Relaxed structures: BAlAs2

Biaxial strain was applied to BAlAs2 in the (001) plane. Positive strain is tensile. Indices refer to the conventional cell of the ordered crystal (Pmm2). The atoms and the rest of the lattice relaxed, so that the only stress is the imposed one.

BAlAs2 (Pmm2), relaxed in HSE06 (our DFT code):
{"group": "Pmm2", "cell": {"a": 3.661, "b": 11.357, "c": 5.162}, "sites": [["Al", "1a", 0, 0, 0.9969], ["Al", "2h", 0.5, 0.1891, 0.5001], ["As", "1b", 0, 0.5, 0.2785], ["As", "1c", 0.5, 0, 0.7062], ["As", "2g", 0, 0.1969, 0.2082], ["As", "2h", 0.5, 0.3599, 0.7823], ["B", "1d", 0.5, 0.5, 0.5165], ["B", "2g", 0, 0.3582, 0.0103]]}

BAlAs2 (Pmm2), relaxed in PBEsol (our DFT code):
{"group": "Pmm2", "cell": {"a": 3.644, "b": 11.391, "c": 5.138}, "sites": [["Al", "1a", 0, 0, 0.9998], ["Al", "2h", 0.5, 0.1898, 0.5018], ["As", "1b", 0, 0.5, 0.2795], ["As", "1c", 0.5, 0, 0.7034], ["As", "2g", 0, 0.1979, 0.2057], ["As", "2h", 0.5, 0.3608, 0.7828], ["B", "1d", 0.5, 0.5, 0.5159], ["B", "2g", 0, 0.3592, 0.0105]]}

BAlAs2 (Pmm2), relaxed in r2SCAN (our DFT code):
{"group": "Pmm2", "cell": {"a": 3.675, "b": 11.359, "c": 5.173}, "sites": [["Al", "1a", 0, 0, 0.9956], ["Al", "2h", 0.5, 0.1885, 0.4993], ["As", "1b", 0, 0.5, 0.2779], ["As", "1c", 0.5, 0, 0.7074], ["As", "2g", 0, 0.1959, 0.2096], ["As", "2h", 0.5, 0.359, 0.7815], ["B", "1d", 0.5, 0.5, 0.5173], ["B", "2g", 0, 0.3575, 0.0106]]}

BAlAs2 (Pmm2), relaxed in LDA (VASP):
{"group": "Pmm2", "cell": {"a": 3.627, "b": 11.335, "c": 5.115}, "sites": [["Al", "1a", 0, 0, 0.9999], ["Al", "2h", 0.5, 0.1897, 0.502], ["As", "1b", 0, 0.5, 0.2793], ["As", "1c", 0.5, 0, 0.7034], ["As", "2g", 0, 0.1978, 0.2058], ["As", "2h", 0.5, 0.3608, 0.7827], ["B", "1d", 0.5, 0.5, 0.5155], ["B", "2g", 0, 0.3591, 0.0104]]}

BAlAs2 (Pmm2), relaxed in SCAN+rVV10 (VASP):
{"group": "Pmm2", "cell": {"a": 3.66, "b": 11.329, "c": 5.158}, "sites": [["Al", "1a", 0, 0, 0.9963], ["Al", "2h", 0.5, 0.1887, 0.4997], ["As", "1b", 0, 0.5, 0.2782], ["As", "1c", 0.5, 0, 0.7068], ["As", "2g", 0, 0.1962, 0.209], ["As", "2h", 0.5, 0.3593, 0.7818], ["B", "1d", 0.5, 0.5, 0.5167], ["B", "2g", 0, 0.3577, 0.0104]]}

BAlAs2 (Pmm2), -3% biaxial strain in the (001) plane, relaxed in HSE06 (our DFT code):
{"group": "Pmm2", "cell": {"a": 3.551, "b": 11.015, "c": 5.279}, "sites": [["Al", "1a", 0, 0, 0.9975], ["Al", "2h", 0.5, 0.1892, 0.4996], ["As", "1b", 0, 0.5, 0.2785], ["As", "1c", 0.5, 0, 0.7071], ["As", "2g", 0, 0.1962, 0.2078], ["As", "2h", 0.5, 0.359, 0.7835], ["B", "1d", 0.5, 0.5, 0.5159], ["B", "2g", 0, 0.3581, 0.0095]]}

BAlAs2 (Pmm2), -3% biaxial strain in the (001) plane, relaxed in PBEsol (our DFT code):
{"group": "Pmm2", "cell": {"a": 3.535, "b": 11.049, "c": 5.263}, "sites": [["Al", "1a", 0, 0, 0.0001], ["Al", "2h", 0.5, 0.1899, 0.501], ["As", "1b", 0, 0.5, 0.2795], ["As", "1c", 0.5, 0, 0.7047], ["As", "2g", 0, 0.1973, 0.2055], ["As", "2h", 0.5, 0.3599, 0.7839], ["B", "1d", 0.5, 0.5, 0.5155], ["B", "2g", 0, 0.3591, 0.0097]]}

BAlAs2 (Pmm2), -3% biaxial strain in the (001) plane, relaxed in r2SCAN (our DFT code):
{"group": "Pmm2", "cell": {"a": 3.564, "b": 11.017, "c": 5.289}, "sites": [["Al", "1a", 0, 0, 0.9964], ["Al", "2h", 0.5, 0.1886, 0.4989], ["As", "1b", 0, 0.5, 0.2779], ["As", "1c", 0.5, 0, 0.7084], ["As", "2g", 0, 0.1953, 0.2091], ["As", "2h", 0.5, 0.3582, 0.7827], ["B", "1d", 0.5, 0.5, 0.5166], ["B", "2g", 0, 0.3572, 0.0097]]}

BAlAs2 (Pmm2), -3% biaxial strain in the (001) plane, relaxed in LDA (VASP):
{"group": "Pmm2", "cell": {"a": 3.519, "b": 10.993, "c": 5.242}, "sites": [["Al", "1a", 0, 0, 0.0003], ["Al", "2h", 0.5, 0.1899, 0.5012], ["As", "1b", 0, 0.5, 0.2793], ["As", "1c", 0.5, 0, 0.7049], ["As", "2g", 0, 0.1971, 0.2058], ["As", "2h", 0.5, 0.3599, 0.7838], ["B", "1d", 0.5, 0.5, 0.515], ["B", "2g", 0, 0.359, 0.0095]]}

BAlAs2 (Pmm2), -3% biaxial strain in the (001) plane, relaxed in SCAN+rVV10 (VASP):
{"group": "Pmm2", "cell": {"a": 3.55, "b": 10.99, "c": 5.276}, "sites": [["Al", "1a", 0, 0, 0.9973], ["Al", "2h", 0.5, 0.1888, 0.4993], ["As", "1b", 0, 0.5, 0.2782], ["As", "1c", 0.5, 0, 0.7079], ["As", "2g", 0, 0.1957, 0.2086], ["As", "2h", 0.5, 0.3585, 0.7829], ["B", "1d", 0.5, 0.5, 0.5158], ["B", "2g", 0, 0.3576, 0.0096]]}

BAlAs2 (Pmm2), -1.5% biaxial strain in the (001) plane, relaxed in HSE06 (our DFT code):
{"group": "Pmm2", "cell": {"a": 3.606, "b": 11.185, "c": 5.221}, "sites": [["Al", "1a", 0, 0, 0.9974], ["Al", "2h", 0.5, 0.1891, 0.4999], ["As", "1b", 0, 0.5, 0.2784], ["As", "1c", 0.5, 0, 0.7068], ["As", "2g", 0, 0.1965, 0.2081], ["As", "2h", 0.5, 0.3595, 0.7828], ["B", "1d", 0.5, 0.5, 0.5161], ["B", "2g", 0, 0.3581, 0.0098]]}

BAlAs2 (Pmm2), -1.5% biaxial strain in the (001) plane, relaxed in PBEsol (our DFT code):
{"group": "Pmm2", "cell": {"a": 3.59, "b": 11.22, "c": 5.201}, "sites": [["Al", "1a", 0, 0, 0.0002], ["Al", "2h", 0.5, 0.1898, 0.5015], ["As", "1b", 0, 0.5, 0.2794], ["As", "1c", 0.5, 0, 0.7042], ["As", "2g", 0, 0.1976, 0.2056], ["As", "2h", 0.5, 0.3604, 0.7832], ["B", "1d", 0.5, 0.5, 0.5156], ["B", "2g", 0, 0.3591, 0.01]]}

BAlAs2 (Pmm2), -1.5% biaxial strain in the (001) plane, relaxed in r2SCAN (our DFT code):
{"group": "Pmm2", "cell": {"a": 3.619, "b": 11.187, "c": 5.232}, "sites": [["Al", "1a", 0, 0, 0.9962], ["Al", "2h", 0.5, 0.1885, 0.4991], ["As", "1b", 0, 0.5, 0.2778], ["As", "1c", 0.5, 0, 0.708], ["As", "2g", 0, 0.1956, 0.2093], ["As", "2h", 0.5, 0.3586, 0.782], ["B", "1d", 0.5, 0.5, 0.5169], ["B", "2g", 0, 0.3573, 0.0101]]}

BAlAs2 (Pmm2), -1.5% biaxial strain in the (001) plane, relaxed in LDA (VASP):
{"group": "Pmm2", "cell": {"a": 3.573, "b": 11.163, "c": 5.179}, "sites": [["Al", "1a", 0, 0, 0.0003], ["Al", "2h", 0.5, 0.1898, 0.5016], ["As", "1b", 0, 0.5, 0.2792], ["As", "1c", 0.5, 0, 0.7044], ["As", "2g", 0, 0.1975, 0.2059], ["As", "2h", 0.5, 0.3603, 0.7831], ["B", "1d", 0.5, 0.5, 0.5152], ["B", "2g", 0, 0.359, 0.0098]]}

BAlAs2 (Pmm2), -1.5% biaxial strain in the (001) plane, relaxed in SCAN+rVV10 (VASP):
{"group": "Pmm2", "cell": {"a": 3.605, "b": 11.16, "c": 5.217}, "sites": [["Al", "1a", 0, 0, 0.9969], ["Al", "2h", 0.5, 0.1888, 0.4996], ["As", "1b", 0, 0.5, 0.2782], ["As", "1c", 0.5, 0, 0.7074], ["As", "2g", 0, 0.196, 0.2088], ["As", "2h", 0.5, 0.3589, 0.7823], ["B", "1d", 0.5, 0.5, 0.5162], ["B", "2g", 0, 0.3577, 0.01]]}

BAlAs2 (Pmm2), +1.5% biaxial strain in the (001) plane, relaxed in HSE06 (our DFT code):
{"group": "Pmm2", "cell": {"a": 3.715, "b": 11.526, "c": 5.103}, "sites": [["Al", "1a", 0, 0, 0.996], ["Al", "2h", 0.5, 0.1892, 0.5002], ["As", "1b", 0, 0.5, 0.2787], ["As", "1c", 0.5, 0, 0.7054], ["As", "2g", 0, 0.1972, 0.2084], ["As", "2h", 0.5, 0.3603, 0.7819], ["B", "1d", 0.5, 0.5, 0.5171], ["B", "2g", 0, 0.3583, 0.0109]]}

BAlAs2 (Pmm2), +1.5% biaxial strain in the (001) plane, relaxed in PBEsol (our DFT code):
{"group": "Pmm2", "cell": {"a": 3.699, "b": 11.562, "c": 5.073}, "sites": [["Al", "1a", 0, 0, 0.999], ["Al", "2h", 0.5, 0.1898, 0.502], ["As", "1b", 0, 0.5, 0.2797], ["As", "1c", 0.5, 0, 0.7023], ["As", "2g", 0, 0.1983, 0.2056], ["As", "2h", 0.5, 0.3612, 0.7825], ["B", "1d", 0.5, 0.5, 0.5165], ["B", "2g", 0, 0.3593, 0.0112]]}

BAlAs2 (Pmm2), +1.5% biaxial strain in the (001) plane, relaxed in r2SCAN (our DFT code):
{"group": "Pmm2", "cell": {"a": 3.73, "b": 11.528, "c": 5.115}, "sites": [["Al", "1a", 0, 0, 0.9947], ["Al", "2h", 0.5, 0.1886, 0.4993], ["As", "1b", 0, 0.5, 0.2782], ["As", "1c", 0.5, 0, 0.7067], ["As", "2g", 0, 0.1963, 0.2097], ["As", "2h", 0.5, 0.3595, 0.781], ["B", "1d", 0.5, 0.5, 0.518], ["B", "2g", 0, 0.3576, 0.0112]]}

BAlAs2 (Pmm2), +1.5% biaxial strain in the (001) plane, relaxed in LDA (VASP):
{"group": "Pmm2", "cell": {"a": 3.682, "b": 11.503, "c": 5.049}, "sites": [["Al", "1a", 0, 0, 0.9992], ["Al", "2h", 0.5, 0.1898, 0.5022], ["As", "1b", 0, 0.5, 0.2796], ["As", "1c", 0.5, 0, 0.7024], ["As", "2g", 0, 0.1982, 0.2058], ["As", "2h", 0.5, 0.3612, 0.7824], ["B", "1d", 0.5, 0.5, 0.516], ["B", "2g", 0, 0.3592, 0.011]]}

BAlAs2 (Pmm2), +1.5% biaxial strain in the (001) plane, relaxed in SCAN+rVV10 (VASP):
{"group": "Pmm2", "cell": {"a": 3.715, "b": 11.5, "c": 5.096}, "sites": [["Al", "1a", 0, 0, 0.996], ["Al", "2h", 0.5, 0.1888, 0.4999], ["As", "1b", 0, 0.5, 0.2785], ["As", "1c", 0.5, 0, 0.7063], ["As", "2g", 0, 0.1968, 0.2091], ["As", "2h", 0.5, 0.3598, 0.7813], ["B", "1d", 0.5, 0.5, 0.5168], ["B", "2g", 0, 0.3582, 0.0108]]}

BAlAs2 (Pmm2), +3% biaxial strain in the (001) plane, relaxed in HSE06 (our DFT code):
{"group": "Pmm2", "cell": {"a": 3.77, "b": 11.696, "c": 5.042}, "sites": [["Al", "1a", 0, 0, 0.9947], ["Al", "2h", 0.5, 0.1894, 0.5002], ["As", "1b", 0, 0.5, 0.2791], ["As", "1c", 0.5, 0, 0.7043], ["As", "2g", 0, 0.1976, 0.2085], ["As", "2h", 0.5, 0.3607, 0.7817], ["B", "1d", 0.5, 0.5, 0.5178], ["B", "2g", 0, 0.3585, 0.0116]]}

BAlAs2 (Pmm2), +3% biaxial strain in the (001) plane, relaxed in PBEsol (our DFT code):
{"group": "Pmm2", "cell": {"a": 3.754, "b": 11.733, "c": 5.006}, "sites": [["Al", "1a", 0, 0, 0.9976], ["Al", "2h", 0.5, 0.19, 0.5021], ["As", "1b", 0, 0.5, 0.2801], ["As", "1c", 0.5, 0, 0.701], ["As", "2g", 0, 0.1987, 0.2055], ["As", "2h", 0.5, 0.3616, 0.7824], ["B", "1d", 0.5, 0.5, 0.5173], ["B", "2g", 0, 0.3595, 0.012]]}

BAlAs2 (Pmm2), +3% biaxial strain in the (001) plane, relaxed in r2SCAN (our DFT code):
{"group": "Pmm2", "cell": {"a": 3.785, "b": 11.699, "c": 5.055}, "sites": [["Al", "1a", 0, 0, 0.9935], ["Al", "2h", 0.5, 0.1888, 0.4993], ["As", "1b", 0, 0.5, 0.2786], ["As", "1c", 0.5, 0, 0.7057], ["As", "2g", 0, 0.1967, 0.2098], ["As", "2h", 0.5, 0.3599, 0.7807], ["B", "1d", 0.5, 0.5, 0.5187], ["B", "2g", 0, 0.3579, 0.012]]}

BAlAs2 (Pmm2), +3% biaxial strain in the (001) plane, relaxed in LDA (VASP):
{"group": "Pmm2", "cell": {"a": 3.737, "b": 11.673, "c": 4.981}, "sites": [["Al", "1a", 0, 0, 0.998], ["Al", "2h", 0.5, 0.19, 0.5024], ["As", "1b", 0, 0.5, 0.28], ["As", "1c", 0.5, 0, 0.701], ["As", "2g", 0, 0.1986, 0.2057], ["As", "2h", 0.5, 0.3616, 0.7823], ["B", "1d", 0.5, 0.5, 0.5167], ["B", "2g", 0, 0.3594, 0.0118]]}

BAlAs2 (Pmm2), +3% biaxial strain in the (001) plane, relaxed in SCAN+rVV10 (VASP):
{"group": "Pmm2", "cell": {"a": 3.77, "b": 11.67, "c": 5.035}, "sites": [["Al", "1a", 0, 0, 0.9948], ["Al", "2h", 0.5, 0.189, 0.4999], ["As", "1b", 0, 0.5, 0.2787], ["As", "1c", 0.5, 0, 0.7052], ["As", "2g", 0, 0.1972, 0.2093], ["As", "2h", 0.5, 0.3602, 0.7811], ["B", "1d", 0.5, 0.5, 0.518], ["B", "2g", 0, 0.3581, 0.0113]]}

BAlAs2 (Pmm2), +3% biaxial strain in the (001) plane, other dimensions held, relaxed in HSE06 (our DFT code):
{"group": "Pmm2", "cell": {"a": 3.77, "b": 11.696, "c": 5.163}, "sites": [["Al", "1a", 0, 0, 0.9926], ["Al", "2h", 0.5, 0.1893, 0.4988], ["As", "1b", 0, 0.5, 0.2785], ["As", "1c", 0.5, 0, 0.7056], ["As", "2g", 0, 0.1972, 0.2094], ["As", "2h", 0.5, 0.3601, 0.7817], ["B", "1d", 0.5, 0.5, 0.5193], ["B", "2g", 0, 0.358, 0.012]]}

BAlAs2 (Pmm2), +3% biaxial strain in the (001) plane, other dimensions held, relaxed in PBEsol (our DFT code):
{"group": "Pmm2", "cell": {"a": 3.754, "b": 11.733, "c": 5.138}, "sites": [["Al", "1a", 0, 0, 0.9941], ["Al", "2h", 0.5, 0.19, 0.5002], ["As", "1b", 0, 0.5, 0.2796], ["As", "1c", 0.5, 0, 0.7027], ["As", "2g", 0, 0.1982, 0.2072], ["As", "2h", 0.5, 0.361, 0.7826], ["B", "1d", 0.5, 0.5, 0.519], ["B", "2g", 0, 0.3589, 0.0123]]}

BAlAs2 (Pmm2), +3% biaxial strain in the (001) plane, other dimensions held, relaxed in r2SCAN (our DFT code):
{"group": "Pmm2", "cell": {"a": 3.785, "b": 11.699, "c": 5.174}, "sites": [["Al", "1a", 0, 0, 0.9915], ["Al", "2h", 0.5, 0.1887, 0.498], ["As", "1b", 0, 0.5, 0.2779], ["As", "1c", 0.5, 0, 0.7069], ["As", "2g", 0, 0.1963, 0.2107], ["As", "2h", 0.5, 0.3593, 0.7807], ["B", "1d", 0.5, 0.5, 0.5203], ["B", "2g", 0, 0.3574, 0.0123]]}

BAlAs2 (Pmm2), +3% biaxial strain in the (001) plane, other dimensions held, relaxed in LDA (VASP):
{"group": "Pmm2", "cell": {"a": 3.737, "b": 11.673, "c": 5.115}, "sites": [["Al", "1a", 0, 0, 0.9945], ["Al", "2h", 0.5, 0.19, 0.5004], ["As", "1b", 0, 0.5, 0.2794], ["As", "1c", 0.5, 0, 0.7029], ["As", "2g", 0, 0.1982, 0.2074], ["As", "2h", 0.5, 0.361, 0.7825], ["B", "1d", 0.5, 0.5, 0.5185], ["B", "2g", 0, 0.3588, 0.0121]]}

BAlAs2 (Pmm2), +3% biaxial strain in the (001) plane, other dimensions held, relaxed in SCAN+rVV10 (VASP):
{"group": "Pmm2", "cell": {"a": 3.77, "b": 11.67, "c": 5.157}, "sites": [["Al", "1a", 0, 0, 0.9924], ["Al", "2h", 0.5, 0.1889, 0.4986], ["As", "1b", 0, 0.5, 0.2781], ["As", "1c", 0.5, 0, 0.7063], ["As", "2g", 0, 0.1968, 0.2102], ["As", "2h", 0.5, 0.3596, 0.781], ["B", "1d", 0.5, 0.5, 0.5194], ["B", "2g", 0, 0.3577, 0.0121]]}
